Crystal record: Ni5GaSi (P4/mmm)

Ni5GaSi was derived from Ni5GeSi (P4/mmm) by replacing Ge by Ga.

The geometry is from r2SCAN (VASP, 500 eV cutoff) under symmetry constraints. Values from PBEsol (VASP) and the machine-learned potential SevenNet-l3i5 follow a separate relaxation.

Computing times, on virtual CPUs of a shared AMD EPYC server
Method | k-points | One run
r2SCAN (VASP) | 10×10×6 | not given
r2SCAN (GPAW) | 10×10×6 | 3.4 min on 8 CPUs
PBEsol (VASP) | 10×10×6 | not given
r2SCAN+rVV10 (VASP) | 10×10×6 | not given
TM (VASP) | 10×10×6 | not given
SevenNet-l3i5 | n/a | under 1 s on 1 CPU
PBEsol+DMFT (w2dynamics) | 14×14×8 | not given
One run is the wall time to compute the 7-atom cell from scratch, at fixed geometry with those k-points, plus any analysis of its bands, orbitals and charges, which differs between methods. DMFT's k-points and times are for primitive cells, which can have fewer atoms, and one run covers its bands and all the iterations of its loop.

The properties listed below are for a state with no moment on Ni. The density of states is a broadened average over interpolated bands, and can be 20% or more from the value at the Fermi level itself.

The crystal is tetragonal (P4/mmm). Its primitive cell in POSCAR format:
Ni5GaSi
1.0
0 -2.5672 2.5672
0 2.5672 2.5672
-6.1231 0 0
Si Ni Ga
1 5 1
Direct
0 0 0.5
0 0 0
0 0.5 0.28
0 0.5 0.72
0.5 0 0.28
0.5 0 0.72
0.5 0.5 0

Formation energy (eV/atom): r2SCAN gives −0.334, PBEsol gives −0.380, SevenNet-l3i5 gives −0.358
Volume per atom (Å³): r2SCAN gives 11.53, PBEsol gives 11.46, SevenNet-l3i5 gives 11.87
Bulk modulus (GPa): SevenNet-l3i5 gives 171
Density of states at E_F (states/eV per atom): r2SCAN gives 0.93, PBEsol gives 0.94

It has no band gap in r2SCAN, and the states at the Fermi level are mainly Ni d. The hybrid HSE06 in the program VASP has no result, as it failed a test of convergence. Dynamical mean-field theory (PBEsol+DMFT in w2dynamics; U = 8.5 eV and J = 0.93 eV on Ni d) describes the paramagnet at 600 K. Such results depend on U and J. The paramagnet is a Fermi liquid. It has a mass enhancement of 1.4 and no large unscreened d moment.

At 0 K, SevenNet-l3i5 finds no imaginary vibration in a supercell of 56 atoms.